Computed properties of HfNb2Mo8 (C2/m)

The starting structure is a calculated one from the Alexandria database (agm006027406).

Our DFT code relaxed the cell in r2SCAN, with our DFT code's soft PAW datasets, plane waves to 500 eV, Gaussian smearing of 0.1 eV. That geometry also served for the hybrid HSE06 (our DFT code). A copy was also relaxed with PBEsol (our DFT code) and the machine-learned potential MACE-MPA-0.

Computing times, on virtual CPUs of a shared AMD EPYC server
Method | k-points | One run
r2SCAN (our DFT code) | 9×4×9 | 2.5 min on 1 CPU
r2SCAN (VASP) | 9×4×9 | not given
PBEsol (our DFT code) | 9×4×9 | 90 s on 1 CPU
r2SCAN+rVV10+SOC (our DFT code) | 9×4×9 | 2.2 min on 4 CPUs
HSE06 (our DFT code) | 9×4×9 | 88 s on 12 CPUs
HSEsol (our DFT code) | 9×4×9 | 68 s on 12 CPUs
MACE-MPA-0 | n/a | under 1 s on 1 CPU
One run is the wall time to compute the 11-atom cell from scratch, at fixed geometry with those k-points, plus any analysis of its bands, orbitals and charges, which differs between methods.

HSE06 tends to make a metal's bands too wide and its moments too large, so a GGA is often nearer to measurement. The density of states is a broadened average over interpolated bands, and can be 20% or more from the value at the Fermi level itself.

Formation energy (eV/atom): r2SCAN gives −0.073, PBEsol gives −0.075, MACE-MPA-0 gives −0.067
Volume per atom (Å³): r2SCAN gives 16.42, PBEsol gives 16.05, MACE-MPA-0 gives 16.58
Bulk modulus (GPa): PBEsol gives 241, MACE-MPA-0 gives 275
Density of states within 0.4 eV of E_F (states/eV per atom): r2SCAN gives 0.57, HSE06 gives 0.48, PBEsol gives 0.59
Shear modulus (GPa): PBEsol gives 100, MACE-MPA-0 gives 92
Debye temperature from elasticity (K): PBEsol gives 405, MACE-MPA-0 gives 392
Highest phonon at Γ (cm⁻¹): PBEsol gives 265, MACE-MPA-0 gives 253

It has no band gap in r2SCAN. It has none in HSE06 or HSEsol either.

At 0 K, PBEsol finds no imaginary vibration at the zone centre.

data_HfNb2Mo8
_symmetry_space_group_name_H-M 'C2/m'
_symmetry_Int_Tables_number 12
_cell_length_a 16.36
_cell_length_b 3.197
_cell_length_c 7.16
_cell_angle_alpha 90
_cell_angle_beta 105.32
_cell_angle_gamma 90
loop_
_atom_site_label
_atom_site_fract_x
_atom_site_fract_y
_atom_site_fract_z
Nb1 0.2725 0 0.3577
Mo1 0.0894 0 0.4526
Mo2 0.82 0 0.0886
Mo3 0.6392 0 0.1844
Mo4 0.453 0 0.2818
Hf1 0 0 0